Relaxed structures: Ba2HfSe4

The amount of Na in Ba2HfSe4 was varied, by putting it in place of one Ba atom (site 2 of 2) in cells of 56, 28 and 14 atoms. In each cell the atoms and the lattice relaxed.

Ba2HfSe4 (P21/m), relaxed in LDA (GPAW):
{"group": "P2_1/m", "cell": {"a": 7.199, "b": 6.984, "c": 9.066, "beta": 108.98}, "sites": [["Ba", "2e", 0.213, 0.75, 0.0485], ["Ba", "2e", 0.2766, 0.75, 0.5707], ["Hf", "2e", 0.2218, 0.25, 0.7971], ["Se", "2e", 0.399, 0.25, 0.0804], ["Se", "2e", 0.4246, 0.25, 0.6238], ["Se", "4f", 0.014, 0.0156, 0.2688]]}

Na substituting for Ba (site 2 of 2) in Ba2HfSe4 (P21/m), 6.25% Na, relaxed in r2SCAN (our DFT code):
56
Lattice="-4.5732 -7.2409 -8.7097 4.5732 -7.2409 8.7097 -10.4028 0 8.6855" pbc="T T T"
Se -5.344 -7.174 -6.423
Ba -4.164 -9.051 -3.755
Se -3.161 -5.703 -3.228
Se -6.757 -7.305 -2.296
Hf -5.181 -5.436 -1.794
Se -10.305 -9.051 -0.71
Se -2.811 -1.81 -0.723
Se -2.828 -9.051 -0.645
Ba -1.454 -12.648 -0.443
Ba -1.454 -5.454 -0.443
Ba -8.932 -5.396 -0.445
Ba -6.033 -9.051 0.439
Se -4.683 -5.404 0.648
Hf -9.784 -9.051 1.724
Hf -2.307 -1.81 1.706
Hf -2.284 -9.051 1.789
Se -8.25 -10.932 2.284
Se -0.76 -10.942 2.311
Se -8.25 -7.17 2.284
Se -0.76 -7.16 2.311
Se -8.241 -3.687 2.295
Se -0.77 -3.688 2.286
Se -11.775 -9.051 3.223
Se -4.317 -9.051 3.241
Se -4.319 -1.81 3.191
Ba -3.318 -12.674 3.737
Ba -3.318 -5.429 3.737
Ba -10.794 -5.413 3.761
Na 0.23 -9.051 4.814
Ba -7.096 -1.81 4.927
Ba -7.102 -9.051 4.958
Se -6.103 -12.654 5.457
Se -6.103 -5.448 5.457
Se 1.412 -5.159 5.482
Se -2.133 -10.797 6.326
Se -2.133 -7.305 6.326
Se -9.624 -10.785 6.423
Se -9.624 -7.317 6.423
Se -9.625 -3.556 6.403
Se -2.184 -3.556 6.413
Hf -0.608 -5.426 6.916
Hf -8.095 -12.668 6.964
Hf -8.095 -5.435 6.964
Se -5.724 -9.051 8.028
Ba -4.359 -5.465 8.265
Ba -1.445 -9.051 9.057
Ba -8.947 -1.81 9.128
Ba -8.939 -9.051 9.203
Se -7.572 -12.682 9.399
Se -0.11 -5.457 9.357
Se -7.572 -5.421 9.399
Hf -5.221 -9.051 10.474
Se -3.668 -7.175 11.005
Se -7.209 -9.051 11.979
Ba -6.221 -5.448 12.47
Se -5.052 -7.305 15.113

Na substituting for Ba (site 2 of 2) in Ba2HfSe4 (P21/m), 6.25% Na, relaxed in PBEsol (our DFT code):
56
Lattice="-4.4283 -7.0167 -8.6143 4.4283 -7.0167 8.6143 -10.2329 0 8.6742" pbc="T T T"
Se -5.144 -6.918 -6.325
Ba -4.047 -8.771 -3.695
Se -3.086 -5.498 -3.208
Se -6.651 -7.112 -2.273
Hf -5.084 -5.247 -1.76
Se -10.056 -8.771 -0.66
Se -2.743 -1.754 -0.732
Se -2.715 -8.771 -0.625
Ba -1.43 -12.236 -0.425
Ba -1.43 -5.305 -0.425
Ba -8.744 -5.241 -0.388
Ba -5.89 -8.771 0.46
Se -4.626 -5.238 0.681
Hf -2.261 -1.754 1.696
Hf -9.566 -8.771 1.774
Hf -2.212 -8.771 1.809
Se -8.027 -10.629 2.339
Se -0.684 -10.645 2.335
Se -8.027 -6.913 2.339
Se -0.684 -6.897 2.335
Se -8.029 -3.609 2.348
Se -0.715 -3.607 2.289
Se -4.242 -1.754 3.208
Se -11.539 -8.771 3.285
Se -4.236 -8.771 3.259
Ba -3.287 -12.286 3.712
Ba -3.287 -5.255 3.712
Ba -10.601 -5.252 3.784
Na 0.329 -8.771 4.82
Ba -6.967 -1.754 4.937
Ba -6.966 -8.771 4.961
Se -6.012 -12.275 5.427
Se -6.012 -5.267 5.427
Se 1.342 -5.027 5.406
Se -2.215 -10.419 6.27
Se -2.215 -7.123 6.27
Se -2.223 -3.413 6.341
Se -9.514 -10.415 6.393
Se -9.514 -7.127 6.393
Se -9.523 -3.409 6.382
Hf -7.984 -12.279 6.945
Hf -7.984 -5.263 6.945
Hf -0.656 -5.278 6.854
Se -5.633 -8.771 7.981
Ba -4.316 -5.284 8.226
Ba -1.48 -8.771 9
Ba -8.81 -1.754 9.103
Ba -8.806 -8.771 9.167
Se -0.198 -5.287 9.295
Se -7.49 -12.294 9.379
Se -7.49 -5.248 9.379
Hf -5.157 -8.771 10.425
Se -3.6 -6.916 10.962
Se -7.122 -8.771 11.944
Ba -6.173 -5.273 12.398
Se -5.095 -7.116 14.997

Na substituting for Ba (site 2 of 2) in Ba2HfSe4 (P21/m), 6.25% Na, relaxed in r2SCAN+rVV10 (our DFT code):
56
Lattice="-4.4736 -7.1246 -8.6604 4.4736 -7.1246 8.6604 -10.3128 0 8.7081" pbc="T T T"
Se -5.213 -7.045 -6.376
Ba -4.078 -8.906 -3.718
Se -3.125 -5.575 -3.226
Se -6.696 -7.201 -2.29
Hf -5.131 -5.328 -1.78
Se -10.127 -8.906 -0.658
Se -2.776 -1.781 -0.744
Se -2.726 -8.906 -0.618
Ba -1.44 -12.422 -0.431
Ba -1.44 -5.39 -0.431
Ba -8.818 -5.319 -0.393
Ba -5.941 -8.906 0.456
Se -4.673 -5.324 0.668
Hf -2.282 -1.781 1.689
Hf -9.639 -8.906 1.783
Hf -2.224 -8.906 1.826
Se -8.106 -10.774 2.343
Se -8.106 -7.037 2.343
Se -0.739 -3.642 2.285
Se -0.7 -10.786 2.356
Se -0.7 -7.025 2.356
Se -8.115 -3.645 2.356
Se -4.266 -1.781 3.207
Se -11.624 -8.906 3.288
Se -4.263 -8.906 3.264
Ba -3.323 -12.477 3.722
Ba -3.323 -5.334 3.722
Ba -10.698 -5.33 3.791
Na 0.348 -8.906 4.845
Ba -7.009 -8.906 4.986
Ba -7.006 -1.781 4.962
Se 1.349 -5.112 5.435
Se -6.065 -12.465 5.456
Se -6.065 -5.346 5.456
Se -2.206 -10.597 6.297
Se -2.206 -7.215 6.297
Se -9.572 -10.593 6.42
Se -9.572 -7.219 6.42
Se -9.583 -3.48 6.412
Se -2.222 -3.486 6.37
Hf -0.658 -5.359 6.88
Hf -8.048 -12.468 6.969
Hf -8.048 -5.344 6.969
Se -5.662 -8.906 8.034
Ba -4.344 -5.368 8.267
Ba -1.497 -8.906 9.04
Ba -8.87 -1.781 9.14
Ba -8.873 -8.906 9.206
Se -0.199 -5.363 9.329
Se -7.555 -12.48 9.409
Se -7.555 -5.331 9.409
Hf -5.196 -8.906 10.487
Se -3.641 -7.041 11.016
Se -7.177 -8.906 12
Ba -6.224 -5.357 12.452
Se -5.11 -7.207 15.072

Na substituting for Ba (site 2 of 2) in Ba2HfSe4 (P21/m), 6.25% Na, relaxed in HSE06 (our DFT code):
56
Lattice="-4.6147 -7.2616 -8.7103 4.6147 -7.2616 8.7103 -10.4221 0 8.6466" pbc="T T T"
Se -5.395 -7.196 -6.429
Ba -4.204 -9.077 -3.766
Se -3.16 -5.746 -3.218
Se -6.773 -7.324 -2.288
Hf -5.182 -5.459 -1.789
Se -10.383 -9.077 -0.751
Se -2.894 -9.077 -0.662
Se -2.838 -1.815 -0.718
Ba -1.449 -12.698 -0.451
Ba -1.449 -5.456 -0.451
Ba -8.975 -5.408 -0.474
Ba -6.072 -9.077 0.439
Se -4.655 -5.411 0.645
Hf -9.845 -9.077 1.678
Hf -2.323 -1.815 1.707
Hf -2.318 -9.077 1.761
Se -8.304 -10.96 2.24
Se -8.304 -7.194 2.24
Se -8.283 -3.694 2.249
Se -0.785 -10.969 2.28
Se -0.785 -7.185 2.28
Se -0.78 -3.696 2.281
Se -11.833 -9.077 3.179
Se -4.343 -9.077 3.225
Se -4.344 -1.815 3.18
Ba -3.295 -12.707 3.739
Ba -10.804 -5.425 3.731
Ba -3.295 -5.447 3.739
Na 0.167 -9.077 4.781
Ba -7.148 -9.077 4.923
Ba -7.142 -1.815 4.886
Se -6.099 -12.681 5.434
Se -6.099 -5.473 5.434
Se 1.455 -5.147 5.492
Se -2.096 -10.837 6.328
Se -2.096 -7.317 6.328
Se -9.631 -10.82 6.404
Se -9.631 -7.334 6.404
Se -9.627 -3.571 6.379
Se -2.158 -3.569 6.422
Hf -8.09 -12.702 6.942
Hf -8.09 -5.452 6.942
Hf -0.568 -5.433 6.922
Se -5.753 -9.077 7.987
Ba -4.36 -5.485 8.236
Ba -1.419 -9.077 9.052
Ba -8.961 -1.815 9.093
Ba -8.947 -9.077 9.171
Se -7.554 -12.716 9.372
Se -0.041 -5.481 9.356
Se -7.554 -5.438 9.372
Hf -5.227 -9.077 10.426
Se -3.668 -7.198 10.96
Se -7.211 -9.077 11.934
Ba -6.19 -5.468 12.441
Se -5.012 -7.322 15.089

Na substituting for Ba (site 2 of 2) in Ba2HfSe4 (P21/m), 12.5% Na, relaxed in r2SCAN (our DFT code):
28
Lattice="-4.5908 0 -8.754 7.5033 7.1244 0.019 7.5033 -7.1244 0.019" pbc="T T T"
Ba 4.419 5.343 -8.334
Ba 4.373 -1.781 -8.215
Se -1.776 1.745 -8.078
Se 5.727 1.817 -8.059
Hf 0.625 -1.781 -6.983
Hf 8.098 -1.781 -6.925
Se 2.171 -3.652 -6.413
Se 2.171 0.09 -6.413
Se 9.674 0.078 -6.393
Se 2.171 3.484 -6.412
Se 6.102 5.343 -5.499
Se 6.102 -1.781 -5.431
Ba -0.433 1.781 -4.965
Ba 7.07 1.781 -4.946
Na 3.147 -1.781 -3.924
Ba 10.86 -1.781 -3.721
Se 4.332 -5.567 -3.22
Se 4.332 2.005 -3.22
Se 0.768 -0.084 -2.363
Se 8.244 -3.491 -2.259
Se 8.244 -0.072 -2.259
Se 8.272 3.646 -2.344
Hf 2.323 1.772 -1.768
Hf 9.826 1.79 -1.749
Se 4.713 -1.781 -0.662
Se 12.178 -1.781 -0.606
Ba 6.045 -5.356 -0.431
Ba 6.045 1.794 -0.431

Na substituting for Ba (site 2 of 2) in Ba2HfSe4 (P21/m), 12.5% Na, relaxed in PBEsol (our DFT code):
28
Lattice="-4.454 0 -8.6458 7.3577 6.9032 -0.0222 7.3577 -6.9032 -0.0222" pbc="T T T"
Ba 4.367 5.177 -8.266
Ba 4.336 -1.726 -8.176
Se -1.722 1.697 -7.975
Se 5.635 1.755 -7.997
Hf 0.663 -1.726 -6.917
Hf 7.994 -1.726 -6.903
Se 9.575 0.113 -6.362
Se 2.219 -3.572 -6.345
Se 2.219 0.12 -6.345
Se 2.217 3.338 -6.339
Se 6.017 5.177 -5.456
Se 6.019 -1.726 -5.395
Ba -0.407 1.722 -4.924
Ba 6.951 1.73 -4.947
Na 3.233 -1.726 -3.841
Ba 10.669 -1.726 -3.741
Se 4.254 -5.353 -3.241
Se 4.254 1.901 -3.241
Se 0.684 -0.124 -2.357
Se 8.042 3.576 -2.379
Se 8.051 -3.351 -2.315
Se 8.051 -0.101 -2.315
Hf 2.266 1.698 -1.771
Hf 9.624 1.754 -1.793
Se 4.634 -1.726 -0.706
Se 11.968 -1.726 -0.691
Ba 5.923 -5.185 -0.462
Ba 5.923 1.733 -0.462

Na substituting for Ba (site 2 of 2) in Ba2HfSe4 (P21/m), 12.5% Na, relaxed in r2SCAN+rVV10 (our DFT code):
28
Lattice="-4.4941 0 -8.6925 7.412 7.0191 -0.0162 7.412 -7.0191 -0.0162" pbc="T T T"
Ba 4.392 5.264 -8.312
Ba 4.357 -1.755 -8.217
Se -1.752 1.721 -8.03
Se 5.66 1.788 -8.046
Hf 0.671 -1.755 -6.943
Hf 8.042 -1.755 -6.918
Se 2.221 -3.609 -6.362
Se 2.221 0.1 -6.362
Se 9.621 0.094 -6.385
Se 2.209 3.416 -6.369
Se 6.063 5.264 -5.489
Se 6.052 -1.755 -5.418
Ba -0.426 1.751 -4.955
Ba 6.986 1.758 -4.971
Na 3.253 -1.755 -3.876
Ba 10.758 -1.755 -3.746
Se 4.278 -5.437 -3.247
Se 4.278 1.928 -3.247
Se 0.711 -0.109 -2.373
Se 8.123 3.619 -2.389
Se 8.122 -3.428 -2.32
Se 8.122 -0.081 -2.32
Hf 2.279 1.728 -1.785
Hf 9.691 1.782 -1.802
Se 4.686 -1.755 -0.693
Se 12.062 -1.755 -0.666
Ba 5.971 -5.268 -0.453
Ba 5.971 1.759 -0.453

Na substituting for Ba (site 2 of 2) in Ba2HfSe4 (P21/m), 12.5% Na, relaxed in HSE06 (our DFT code):
28
Lattice="-4.6407 0 -8.7663 7.5438 7.1196 0.0405 7.5438 -7.1196 0.0405" pbc="T T T"
Ba 4.429 5.34 -8.315
Ba 4.379 -1.78 -8.184
Se -1.783 1.735 -8.077
Se 5.761 1.825 -8.036
Hf 0.591 -1.78 -6.995
Hf 8.112 -1.78 -6.914
Se 2.144 -3.652 -6.424
Se 2.144 0.092 -6.424
Se 9.694 0.082 -6.378
Se 2.15 3.478 -6.419
Se 6.109 5.34 -5.486
Se 6.119 -1.78 -5.418
Ba -0.431 1.779 -4.954
Ba 7.112 1.781 -4.913
Na 3.083 -1.78 -3.941
Ba 10.894 -1.78 -3.698
Se 4.359 -5.589 -3.2
Se 4.359 2.029 -3.2
Se 0.783 -0.08 -2.347
Se 8.327 3.639 -2.307
Se 8.298 -3.486 -2.215
Se 8.298 -0.074 -2.215
Hf 2.349 1.775 -1.749
Hf 9.893 1.785 -1.708
Se 4.721 -1.78 -0.656
Se 12.216 -1.78 -0.575
Ba 6.072 -5.352 -0.423
Ba 6.072 1.793 -0.423

Na substituting for Ba (site 2 of 2) in Ba2HfSe4 (P21/m), 25% Na, relaxed in r2SCAN (our DFT code):
14
Lattice="0 -6.7706 0 -7.6321 0 -0.0248 2.9562 0 -8.7878" pbc="T T T"
Ba -3.153 -1.693 -8.287
Se -1.829 -5.078 -8.154
Hf 0.576 -1.693 -7.026
Se -5.422 -6.661 -6.472
Se -5.422 -3.494 -6.472
Se -1.418 -1.693 -5.515
Ba -0.508 -5.078 -4.978
Na -4.04 -1.693 -3.781
Se -3.273 -5.078 -3.3
Se 0.718 -3.279 -2.34
Se 0.718 -0.106 -2.34
Hf -5.261 -5.078 -1.82
Se -2.875 -1.693 -0.673
Ba -1.543 -5.078 -0.529

Na substituting for Ba (site 2 of 2) in Ba2HfSe4 (P21/m), 25% Na, relaxed in PBEsol (our DFT code):
14
Lattice="0 -6.5842 0 -7.4941 0 0.0209 2.9551 0 -8.7161" pbc="T T T"
Ba -3.06 -1.646 -8.183
Se -1.733 -4.938 -8.027
Hf 0.6 -1.646 -6.969
Se -5.246 -6.455 -6.358
Se -5.246 -3.422 -6.358
Se -1.362 -1.646 -5.43
Ba -0.459 -4.938 -4.924
Na -3.975 -1.646 -3.721
Se -3.189 -4.938 -3.272
Se 0.682 -3.162 -2.33
Se 0.682 -0.13 -2.33
Hf -5.145 -4.938 -1.763
Se -2.827 -1.646 -0.688
Ba -1.496 -4.938 -0.514

Na substituting for Ba (site 2 of 2) in Ba2HfSe4 (P21/m), 25% Na, relaxed in LDA (GPAW):
14
Lattice="0 -6.5011 0 -7.3744 0 0.0451 2.9364 0 -8.625" pbc="T T T"
Ba -2.994 -1.625 -8.089
Se -1.7 -4.876 -7.929
Hf 0.624 -1.625 -6.87
Se -5.112 -6.37 -6.231
Se -5.112 -3.381 -6.231
Se -1.328 -1.625 -5.345
Ba -0.45 -4.876 -4.88
Na -3.87 -1.625 -3.668
Se -3.139 -4.876 -3.245
Se 0.654 -3.112 -2.331
Se 0.654 -0.139 -2.331
Hf -5.072 -4.876 -1.742
Se -2.758 -1.625 -0.673
Ba -1.463 -4.876 -0.493

Na substituting for Ba (site 2 of 2) in Ba2HfSe4 (P21/m), 25% Na, relaxed in r2SCAN+rVV10 (our DFT code):
14
Lattice="0 -6.7032 0 -7.5359 0 0.0093 2.9581 0 -8.7366" pbc="T T T"
Ba -3.084 -1.676 -8.222
Se -1.781 -5.027 -8.072
Hf 0.609 -1.676 -6.962
Se -5.287 -6.59 -6.363
Se -5.287 -3.465 -6.363
Se -1.381 -1.676 -5.45
Ba -0.491 -5.027 -4.951
Na -4.006 -1.676 -3.764
Se -3.216 -5.027 -3.278
Se 0.695 -3.234 -2.35
Se 0.695 -0.117 -2.35
Hf -5.19 -5.027 -1.792
Se -2.815 -1.676 -0.667
Ba -1.505 -5.027 -0.506

Na substituting for Ba (site 2 of 2) in Ba2HfSe4 (P21/m), 25% Na, relaxed in HSE06 (our DFT code):
14
Lattice="0 -6.7171 0 -7.6885 0 -0.0458 2.954 0 -8.814" pbc="T T T"
Ba -3.206 -1.679 -8.307
Se -1.848 -5.038 -8.189
Hf 0.529 -1.679 -7.087
Se 2.174 -6.602 -6.512
Se 2.174 -3.474 -6.512
Se -1.447 -1.679 -5.549
Ba -0.505 -5.038 -4.983
Na -3.992 -1.679 -3.728
Se -3.304 -5.038 -3.324
Se 0.728 -3.248 -2.323
Se 0.728 -0.11 -2.323
Hf -5.287 -5.038 -1.826
Se -2.937 -1.679 -0.706
Ba -1.569 -5.038 -0.559
